Relaxed structures: Zr2Sn2S7Se

The amount of Sb in Zr2Sn2S7Se was varied, by putting it in place of one Sn atom (site 1 of 2) in cells of 36 and 24 atoms. In each cell the atoms and the lattice relaxed.

Sb substituting for Sn (site 1 of 2) in Zr2Sn2S7Se (P3m1), 16.7% Sb, spin-polarized, relaxed in PBE+D3(BJ) (GPAW):
{"group": "P31m", "cell": {"a": 6.346, "c": 23.344}, "sites": [["S", "1a", 0, 0, 0.1286], ["S", "1a", 0, 0, 0.6252], ["S", "2b", "1/3", "2/3", 0.1286], ["S", "2b", "1/3", "2/3", 0.6252], ["S", "3c", 0, 0.3334, 0.8727], ["S", "3c", 0, 0.3396, 0.3767], ["S", "3c", 0, 0.6587, 0.2484], ["S", "3c", 0, 0.6667, 0.7491], ["S", "3c", 0, 0.6667, 0.4986], ["Sb", "1a", 0, 0, 0.3125], ["Se", "3c", 0, 0.6666, 0.9972], ["Sn", "2b", "1/3", "2/3", 0.3126], ["Sn", "3c", 0, 0.3334, 0.562], ["Zr", "1a", 0, 0, 0.8109], ["Zr", "2b", "1/3", "2/3", 0.8109], ["Zr", "3c", 0, 0.3332, 0.0681]]}

Sb substituting for Sn (site 1 of 2) in Zr2Sn2S7Se (P3m1), 25% Sb, spin-polarized, relaxed in PBE+D3(BJ) (GPAW):
24
Lattice="3.6658 0 0 -1.8329 3.1747 0 0 0 46.7444" pbc="T T T"
Zr 1.833 1.058 1.558
S 0 2.116 2.969
S 0 0 5.737
Sb 0 2.116 7.288
S 1.833 1.058 8.839
S 0 0 11.683
Sn 1.833 1.058 13.163
S 0 2.116 14.638
S 0 0 17.53
Zr 0 2.116 18.972
S 1.833 1.058 20.414
Se 0 0 23.322
Zr 1.833 1.058 24.976
S 0 2.116 26.386
S 0 0 29.216
Sn 0 2.116 30.693
S 1.833 1.058 32.168
S 0 0 35.02
Sn 1.833 1.058 36.497
S 0 2.116 37.971
S 0 0 40.868
Zr 0 2.116 42.31
S 1.833 1.058 43.752
Se 0 0 46.65
